Relaxed structures: W2IrPt

In W2IrPt, every Ir atom was replaced by Co, Cu or Ru. Each began in the structure of W2IrPt, and the atoms and the lattice relaxed within its symmetry.

W2CoPt (Pmm2), relaxed in PBEsol (GPAW):
{"group": "Pmm2", "cell": {"a": 2.694, "b": 4.353, "c": 4.778}, "sites": [["Co", "1d", 0.5, 0.5, 0.3254], ["Pt", "1c", 0.5, 0, 0.6608], ["W", "1a", 0, 0, 0.1761], ["W", "1b", 0, 0.5, 0.8376]]}

W2CuPt (Pmm2), relaxed in PBEsol (GPAW):
{"group": "Pmm2", "cell": {"a": 2.694, "b": 4.409, "c": 4.857}, "sites": [["Cu", "1d", 0.5, 0.5, 0.3414], ["Pt", "1c", 0.5, 0, 0.6492], ["W", "1a", 0, 0, 0.1639], ["W", "1b", 0, 0.5, 0.8455]]}

W2RuPt (Pmm2), relaxed in r2SCAN (VASP):
{"group": "Pmm2", "cell": {"a": 2.775, "b": 4.468, "c": 4.845}, "sites": [["Pt", "1c", 0.5, 0, 0.6728], ["Ru", "1d", 0.5, 0.5, 0.3226], ["W", "1a", 0, 0, 0.1728], ["W", "1b", 0, 0.5, 0.8318]]}

W2CuPt (Pmm2), held on the lattice of W2IrPt, relaxed in r2SCAN (VASP):
{"group": "Pmm2", "cell": {"a": 2.759, "b": 4.471, "c": 4.896}, "sites": [["Cu", "1d", 0.5, 0.5, 0.3418], ["Pt", "1c", 0.5, 0, 0.6475], ["W", "1a", 0, 0, 0.163], ["W", "1b", 0, 0.5, 0.8477]]}

W2CuPt (Pmm2), held on the lattice of W2IrPt, relaxed in PBEsol (GPAW):
{"group": "Pmm2", "cell": {"a": 2.748, "b": 4.449, "c": 4.863}, "sites": [["Cu", "1d", 0.5, 0.5, 0.3403], ["Pt", "1c", 0.5, 0, 0.6501], ["W", "1a", 0, 0, 0.1642], ["W", "1b", 0, 0.5, 0.8454]]}
